Relaxed structures: InAl3P2As2

A uniaxial stress strained InAl3P2As2 along [100]. Positive strain is tensile. Indices refer to the conventional cell of the ordered crystal (Pmm2). On the tetragonal axes of the simpler crystal in which P and As aren't told apart, [100] is of the type <100>. The atoms and the rest of the lattice relaxed, so that the only stress is the imposed one.

InAl3P2As2 (Pmm2), relaxed in r2SCAN (VASP):
{"group": "Pmm2", "cell": {"a": 4.005, "b": 4.017, "c": 11.373}, "sites": [["Al", "1a", 0, 0, 0.5132], ["Al", "1a", 0, 0, 0.9949], ["Al", "1d", 0.5, 0.5, 0.7459], ["As", "1b", 0, 0.5, 0.3909], ["As", "1b", 0, 0.5, 0.8706], ["In", "1d", 0.5, 0.5, 0.2456], ["P", "1c", 0.5, 0, 0.1092], ["P", "1c", 0.5, 0, 0.6298]]}

InAl3P2As2 (Pmm2), -1.6% uniaxial strain along [100], relaxed in r2SCAN (VASP):
{"group": "Pmm2", "cell": {"a": 3.94, "b": 4.019, "c": 11.461}, "sites": [["Al", "1a", 0, 0, 0.5125], ["Al", "1a", 0, 0, 0.9944], ["Al", "1d", 0.5, 0.5, 0.7454], ["As", "1b", 0, 0.5, 0.3914], ["As", "1b", 0, 0.5, 0.8712], ["In", "1d", 0.5, 0.5, 0.245], ["P", "1c", 0.5, 0, 0.1099], ["P", "1c", 0.5, 0, 0.6303]]}

InAl3P2As2 (Pmm2), -1.6% uniaxial strain along [100], relaxed in PBE (VASP):
{"group": "Pmm2", "cell": {"a": 3.974, "b": 4.054, "c": 11.558}, "sites": [["Al", "1a", 0, 0, 0.5131], ["Al", "1a", 0, 0, 0.9944], ["Al", "1d", 0.5, 0.5, 0.745], ["As", "1b", 0, 0.5, 0.3917], ["As", "1b", 0, 0.5, 0.8711], ["In", "1d", 0.5, 0.5, 0.2446], ["P", "1c", 0.5, 0, 0.1096], ["P", "1c", 0.5, 0, 0.6304]]}

InAl3P2As2 (Pmm2), -0.8% uniaxial strain along [100], relaxed in r2SCAN (VASP):
{"group": "Pmm2", "cell": {"a": 3.973, "b": 4.018, "c": 11.417}, "sites": [["Al", "1a", 0, 0, 0.5128], ["Al", "1a", 0, 0, 0.9946], ["Al", "1d", 0.5, 0.5, 0.7456], ["As", "1b", 0, 0.5, 0.3911], ["As", "1b", 0, 0.5, 0.8709], ["In", "1d", 0.5, 0.5, 0.2453], ["P", "1c", 0.5, 0, 0.1096], ["P", "1c", 0.5, 0, 0.63]]}

InAl3P2As2 (Pmm2), -0.8% uniaxial strain along [100], relaxed in PBE (VASP):
{"group": "Pmm2", "cell": {"a": 4.006, "b": 4.053, "c": 11.515}, "sites": [["Al", "1a", 0, 0, 0.5135], ["Al", "1a", 0, 0, 0.9947], ["Al", "1d", 0.5, 0.5, 0.7453], ["As", "1b", 0, 0.5, 0.3914], ["As", "1b", 0, 0.5, 0.8708], ["In", "1d", 0.5, 0.5, 0.245], ["P", "1c", 0.5, 0, 0.1092], ["P", "1c", 0.5, 0, 0.6302]]}

InAl3P2As2 (Pmm2), +0.8% uniaxial strain along [100], relaxed in r2SCAN (VASP):
{"group": "Pmm2", "cell": {"a": 4.017, "b": 4.037, "c": 11.328}, "sites": [["Al", "1a", 0, 0, 0.0049], ["Al", "1a", 0, 0, 0.4865], ["Al", "1d", 0.5, 0.5, 0.2539], ["As", "1c", 0.5, 0, 0.1297], ["As", "1c", 0.5, 0, 0.6094], ["In", "1d", 0.5, 0.5, 0.754], ["P", "1b", 0, 0.5, 0.3705], ["P", "1b", 0, 0.5, 0.8912]]}

InAl3P2As2 (Pmm2), +0.8% uniaxial strain along [100], relaxed in PBE (VASP):
{"group": "Pmm2", "cell": {"a": 4.052, "b": 4.071, "c": 11.425}, "sites": [["Al", "1a", 0, 0, 0.0048], ["Al", "1a", 0, 0, 0.4858], ["Al", "1d", 0.5, 0.5, 0.2542], ["As", "1c", 0.5, 0, 0.1299], ["As", "1c", 0.5, 0, 0.6091], ["In", "1d", 0.5, 0.5, 0.7543], ["P", "1b", 0, 0.5, 0.3704], ["P", "1b", 0, 0.5, 0.8915]]}

InAl3P2As2 (Pmm2), +1.6% uniaxial strain along [100], relaxed in r2SCAN (VASP):
{"group": "Pmm2", "cell": {"a": 4.017, "b": 4.069, "c": 11.282}, "sites": [["Al", "1a", 0, 0, 0.0046], ["Al", "1a", 0, 0, 0.4862], ["Al", "1d", 0.5, 0.5, 0.2536], ["As", "1c", 0.5, 0, 0.13], ["As", "1c", 0.5, 0, 0.6096], ["In", "1d", 0.5, 0.5, 0.7537], ["P", "1b", 0, 0.5, 0.3707], ["P", "1b", 0, 0.5, 0.8915]]}

InAl3P2As2 (Pmm2), +1.6% uniaxial strain along [100], relaxed in PBE (VASP):
{"group": "Pmm2", "cell": {"a": 4.051, "b": 4.103, "c": 11.38}, "sites": [["Al", "1a", 0, 0, 0.0045], ["Al", "1a", 0, 0, 0.4855], ["Al", "1d", 0.5, 0.5, 0.254], ["As", "1c", 0.5, 0, 0.1302], ["As", "1c", 0.5, 0, 0.6093], ["In", "1d", 0.5, 0.5, 0.754], ["P", "1b", 0, 0.5, 0.3706], ["P", "1b", 0, 0.5, 0.8919]]}

InAl3P2As2 (Pmm2), +1.6% uniaxial strain along [100], other dimensions held, relaxed in r2SCAN (VASP):
{"group": "Pmm2", "cell": {"a": 4.018, "b": 4.069, "c": 11.373}, "sites": [["Al", "1a", 0, 0, 0.0046], ["Al", "1a", 0, 0, 0.4863], ["Al", "1d", 0.5, 0.5, 0.2536], ["As", "1c", 0.5, 0, 0.13], ["As", "1c", 0.5, 0, 0.6097], ["In", "1d", 0.5, 0.5, 0.7537], ["P", "1b", 0, 0.5, 0.3707], ["P", "1b", 0, 0.5, 0.8914]]}

InAl3P2As2 (Pmm2), +1.6% uniaxial strain along [100], other dimensions held, relaxed in PBE (VASP):
{"group": "Pmm2", "cell": {"a": 4.053, "b": 4.103, "c": 11.47}, "sites": [["Al", "1a", 0, 0, 0.0045], ["Al", "1a", 0, 0, 0.4856], ["Al", "1d", 0.5, 0.5, 0.254], ["As", "1c", 0.5, 0, 0.1301], ["As", "1c", 0.5, 0, 0.6094], ["In", "1d", 0.5, 0.5, 0.754], ["P", "1b", 0, 0.5, 0.3706], ["P", "1b", 0, 0.5, 0.8917]]}
